Relaxed structures: Sr2ScReO6

Biaxial strain was applied to Sr2ScReO6 in the (001) plane. Positive strain is tensile. The atoms and the rest of the lattice relaxed, so that the only stress is the imposed one.

Sr2ScReO6 (Fm-3m), spin-polarized, unstable to distortion according to a learned potential, relaxed in PBEsol (GPAW):
{"group": "Fm-3m", "cell": {"a": 7.972}, "sites": [["O", "24e", 0, 0, 0.2425], ["Re", "4a", 0, 0, 0], ["Sc", "4b", 0, 0, 0.5], ["Sr", "8c", 0.25, 0.25, 0.25]]}

Sr2ScReO6 (Fm-3m), +0.75% biaxial strain in the (001) plane, spin-polarized, relaxed in PBEsol (GPAW):
{"group": "I4/mmm", "cell": {"a": 5.679, "c": 7.943}, "sites": [["O", "4e", 0, 0, 0.2426], ["O", "8h", 0.242, 0.242, 0], ["Re", "2a", 0, 0, 0], ["Sc", "2b", 0, 0, 0.5], ["Sr", "4d", 0, 0.5, 0.25]]}

Sr2ScReO6 (Fm-3m), +1.5% biaxial strain in the (001) plane, spin-polarized, relaxed in PBEsol (GPAW):
{"group": "I4/mmm", "cell": {"a": 5.721, "c": 7.915}, "sites": [["O", "4e", 0, 0, 0.2428], ["O", "8h", 0.2415, 0.2415, 0], ["Re", "2a", 0, 0, 0], ["Sc", "2b", 0, 0, 0.5], ["Sr", "4d", 0, 0.5, 0.25]]}

Sr2ScReO6 (Fm-3m), +2.25% biaxial strain in the (001) plane, spin-polarized, relaxed in PBEsol (GPAW):
{"group": "I4/mmm", "cell": {"a": 5.764, "c": 7.887}, "sites": [["O", "4e", 0, 0, 0.2429], ["O", "8h", 0.2411, 0.2411, 0], ["Re", "2a", 0, 0, 0], ["Sc", "2b", 0, 0, 0.5], ["Sr", "4d", 0, 0.5, 0.25]]}

Sr2ScReO6 (Fm-3m), +2.25% biaxial strain in the (001) plane, other dimensions held, spin-polarized, relaxed in PBEsol (GPAW):
{"group": "I4/mmm", "cell": {"a": 5.764, "c": 7.972}, "sites": [["O", "4e", 0, 0, 0.2423], ["O", "8h", 0.241, 0.241, 0], ["Re", "2a", 0, 0, 0], ["Sc", "2b", 0, 0, 0.5], ["Sr", "4d", 0, 0.5, 0.25]]}
